Relaxed structures: HfZr3S8

Sheets with different numbers of (0001) layers were taken from layered HfZr3S8, stacked as in the bulk. Each sheet stands free in vacuum, and its atoms and in-plane lattice relaxed.

HfZr3S8 (P-3m1), relaxed in PBE+D3(BJ):
{"group": "P-3m1", "cell": {"a": 7.257, "c": 5.731}, "sites": [["Hf", "1a", 0, 0, 0], ["S", "2d", "1/3", "2/3", 0.2552], ["S", "6i", 0.1656, 0.3311, 0.7456], ["Zr", "3e", 0, 0.5, 0]]}

A sheet of HfZr3S8 (P-3m1), 1 layer, relaxed in PBE+D3(BJ):
12
Lattice="7.2891 0 0 -3.6445 6.3125 0 0 0 15.9247" pbc="T T F"
S 0 2.104 6.505
S 3.645 2.09 6.508
S -1.81 5.267 6.508
S 1.81 5.267 6.508
Zr 0 0 7.962
Hf 3.645 0 7.962
Zr -1.822 3.156 7.962
Zr 1.822 3.156 7.962
S 1.834 1.045 9.417
S 5.455 1.045 9.417
S 0 4.222 9.417
S 3.645 4.208 9.42

A sheet of HfZr3S8 (P-3m1), 2 layers, relaxed in PBE+D3(BJ):
24
Lattice="7.2766 0 0 -3.6383 6.3017 0 0 0 21.6551" pbc="T T F"
S 0 2.101 6.495
S 3.638 2.088 6.497
S -1.808 5.258 6.497
S 1.808 5.258 6.497
Hf 3.638 0 7.948
Zr 0 0 7.956
Zr -1.819 3.151 7.956
Zr 1.819 3.151 7.956
S 1.832 1.043 9.407
S 5.444 1.043 9.407
S 0 4.216 9.407
S 3.638 4.201 9.413
S 0 2.101 12.242
S 3.638 2.085 12.248
S -1.806 5.259 12.248
S 1.806 5.259 12.248
Zr 0 0 13.699
Hf 3.638 0 13.707
Zr -1.82 3.151 13.699
Zr 1.82 3.151 13.699
S 1.83 1.044 15.158
S 5.446 1.044 15.158
S 0 4.214 15.158
S 3.638 4.201 15.16
